Relaxed structures: Fe6ZnSi

In Fe6ZnSi, every Fe atom was replaced by Cr or Ru. Each began in the structure of Fe6ZnSi, and the atoms and the lattice relaxed within its symmetry.

Fe6ZnSi (P4/mmm), spin-polarized, relaxed in r2SCAN (our DFT code):
{"group": "P4/mmm", "cell": {"a": 4.184, "c": 5.345}, "sites": [["Fe", "1a", 0, 0, 0], ["Fe", "1d", 0.5, 0.5, 0.5], ["Fe", "4i", 0, 0.5, 0.2434], ["Si", "1c", 0.5, 0.5, 0], ["Zn", "1b", 0, 0, 0.5]]}

Fe6ZnSi (P4/mmm), spin-polarized, relaxed in LDA (VASP) (doubtful):
{"group": "P4/mmm", "cell": {"a": 3.865, "c": 5.563}, "sites": [["Fe", "1a", 0, 0, 0], ["Fe", "1d", 0.5, 0.5, 0.5], ["Fe", "4i", 0, 0.5, 0.2395], ["Si", "1c", 0.5, 0.5, 0], ["Zn", "1b", 0, 0, 0.5]]}

Fe6ZnSi (P4/mmm), spin-polarized, relaxed in rMS-RPBEl (VASP):
{"group": "P4/mmm", "cell": {"a": 4.177, "c": 5.305}, "sites": [["Fe", "1a", 0, 0, 0], ["Fe", "1d", 0.5, 0.5, 0.5], ["Fe", "4i", 0, 0.5, 0.2401], ["Si", "1c", 0.5, 0.5, 0], ["Zn", "1b", 0, 0, 0.5]]}

Fe6ZnSi (P4/mmm), spin-polarized, relaxed in HSE06 (our DFT code):
{"group": "P4/mmm", "cell": {"a": 4.247, "c": 5.501}, "sites": [["Fe", "1a", 0, 0, 0], ["Fe", "1d", 0.5, 0.5, 0.5], ["Fe", "4i", 0, 0.5, 0.2436], ["Si", "1c", 0.5, 0.5, 0], ["Zn", "1b", 0, 0, 0.5]]}

Fe6ZnSi (P4/mmm), spin-polarized, relaxed in HISS (our DFT code):
{"group": "P4/mmm", "cell": {"a": 4.309, "c": 5.491}, "sites": [["Fe", "1a", 0, 0, 0], ["Fe", "1d", 0.5, 0.5, 0.5], ["Fe", "4i", 0, 0.5, 0.241], ["Si", "1c", 0.5, 0.5, 0], ["Zn", "1b", 0, 0, 0.5]]}

Cr6ZnSi (P4/mmm), spin-polarized, relaxed in PBEsol (our DFT code) (doubtful):
{"group": "P4/mmm", "cell": {"a": 4.052, "c": 5.741}, "sites": [["Cr", "1a", 0, 0, 0], ["Cr", "1d", 0.5, 0.5, 0.5], ["Cr", "4i", 0, 0.5, 0.2477], ["Si", "1c", 0.5, 0.5, 0], ["Zn", "1b", 0, 0, 0.5]]}

Cr6ZnSi (P4/mmm), spin-polarized, relaxed in LDA (VASP) (doubtful):
{"group": "P4/mmm", "cell": {"a": 4.005, "c": 5.556}, "sites": [["Cr", "1a", 0, 0, 0], ["Cr", "1d", 0.5, 0.5, 0.5], ["Cr", "4i", 0, 0.5, 0.245], ["Si", "1c", 0.5, 0.5, 0], ["Zn", "1b", 0, 0, 0.5]]}

Cr6ZnSi (P4/mmm), spin-polarized, relaxed in rMS-RPBEl (VASP) (doubtful):
{"group": "P4/mmm", "cell": {"a": 4.152, "c": 5.863}, "sites": [["Cr", "1a", 0, 0, 0], ["Cr", "1d", 0.5, 0.5, 0.5], ["Cr", "4i", 0, 0.5, 0.2476], ["Si", "1c", 0.5, 0.5, 0], ["Zn", "1b", 0, 0, 0.5]]}

Ru6ZnSi (P4/mmm), unstable to distortion according to a learned potential, relaxed in PBEsol (our DFT code):
{"group": "P4/mmm", "cell": {"a": 3.69, "c": 7.741}, "sites": [["Ru", "1a", 0, 0, 0], ["Ru", "1d", 0.5, 0.5, 0.5], ["Ru", "4i", 0, 0.5, 0.2471], ["Si", "1c", 0.5, 0.5, 0], ["Zn", "1b", 0, 0, 0.5]]}

Ru6ZnSi (P4/mmm), unstable to distortion according to a learned potential, relaxed in LDA (VASP):
{"group": "P4/mmm", "cell": {"a": 3.667, "c": 7.703}, "sites": [["Ru", "1a", 0, 0, 0], ["Ru", "1d", 0.5, 0.5, 0.5], ["Ru", "4i", 0, 0.5, 0.2476], ["Si", "1c", 0.5, 0.5, 0], ["Zn", "1b", 0, 0, 0.5]]}

Ru6ZnSi (P4/mmm), unstable to distortion according to a learned potential, relaxed in rMS-RPBEl (VASP):
{"group": "P4/mmm", "cell": {"a": 3.703, "c": 7.781}, "sites": [["Ru", "1a", 0, 0, 0], ["Ru", "1d", 0.5, 0.5, 0.5], ["Ru", "4i", 0, 0.5, 0.2469], ["Si", "1c", 0.5, 0.5, 0], ["Zn", "1b", 0, 0, 0.5]]}

Ru6ZnSi (P4/mmm), unstable to distortion according to a learned potential, relaxed in HSE06 (our DFT code):
{"group": "P4/mmm", "cell": {"a": 3.668, "c": 7.811}, "sites": [["Ru", "1a", 0, 0, 0], ["Ru", "1d", 0.5, 0.5, 0.5], ["Ru", "4i", 0, 0.5, 0.2467], ["Si", "1c", 0.5, 0.5, 0], ["Zn", "1b", 0, 0, 0.5]]}

Ru6ZnSi (P4/mmm), unstable to distortion according to a learned potential, relaxed in HISS (our DFT code):
{"group": "P4/mmm", "cell": {"a": 3.648, "c": 7.804}, "sites": [["Ru", "1a", 0, 0, 0], ["Ru", "1d", 0.5, 0.5, 0.5], ["Ru", "4i", 0, 0.5, 0.2468], ["Si", "1c", 0.5, 0.5, 0], ["Zn", "1b", 0, 0, 0.5]]}

Ru6ZnSi (P4/mmm), held on the lattice of Fe6ZnSi, relaxed in r2SCAN (our DFT code):
{"group": "P4/mmm", "cell": {"a": 4.184, "c": 5.345}, "sites": [["Ru", "1a", 0, 0, 0], ["Ru", "1d", 0.5, 0.5, 0.5], ["Ru", "4i", 0, 0.5, 0.2477], ["Si", "1c", 0.5, 0.5, 0], ["Zn", "1b", 0, 0, 0.5]]}

Ru6ZnSi (P4/mmm), held on the lattice of Fe6ZnSi, relaxed in PBEsol (our DFT code) (doubtful: it relaxed to a cell whose proportions differ from the given one's by over 8%):
{"group": "P4/mmm", "cell": {"a": 3.977, "c": 5.557}, "sites": [["Ru", "1a", 0, 0, 0], ["Ru", "1d", 0.5, 0.5, 0.5], ["Ru", "4i", 0, 0.5, 0.2452], ["Si", "1c", 0.5, 0.5, 0], ["Zn", "1b", 0, 0, 0.5]]}

Ru6ZnSi (P4/mmm), held on the lattice of Fe6ZnSi, relaxed in LDA (VASP) (doubtful: it relaxed to a cell whose proportions differ from the given one's by over 8%):
{"group": "P4/mmm", "cell": {"a": 3.866, "c": 5.563}, "sites": [["Ru", "1a", 0, 0, 0], ["Ru", "1d", 0.5, 0.5, 0.5], ["Ru", "4i", 0, 0.5, 0.2451], ["Si", "1c", 0.5, 0.5, 0], ["Zn", "1b", 0, 0, 0.5]]}

Ru6ZnSi (P4/mmm), held on the lattice of Fe6ZnSi, relaxed in rMS-RPBEl (VASP):
{"group": "P4/mmm", "cell": {"a": 4.176, "c": 5.305}, "sites": [["Ru", "1a", 0, 0, 0], ["Ru", "1d", 0.5, 0.5, 0.5], ["Ru", "4i", 0, 0.5, 0.2481], ["Si", "1c", 0.5, 0.5, 0], ["Zn", "1b", 0, 0, 0.5]]}

Ru6ZnSi (P4/mmm), held on the lattice of Fe6ZnSi, relaxed in HSE06 (our DFT code):
{"group": "P4/mmm", "cell": {"a": 4.246, "c": 5.501}, "sites": [["Ru", "1a", 0, 0, 0], ["Ru", "1d", 0.5, 0.5, 0.5], ["Ru", "4i", 0, 0.5, 0.246], ["Si", "1c", 0.5, 0.5, 0], ["Zn", "1b", 0, 0, 0.5]]}

Ru6ZnSi (P4/mmm), held on the lattice of Fe6ZnSi, relaxed in HISS (our DFT code):
{"group": "P4/mmm", "cell": {"a": 4.308, "c": 5.492}, "sites": [["Ru", "1a", 0, 0, 0], ["Ru", "1d", 0.5, 0.5, 0.5], ["Ru", "4i", 0, 0.5, 0.2467], ["Si", "1c", 0.5, 0.5, 0], ["Zn", "1b", 0, 0, 0.5]]}
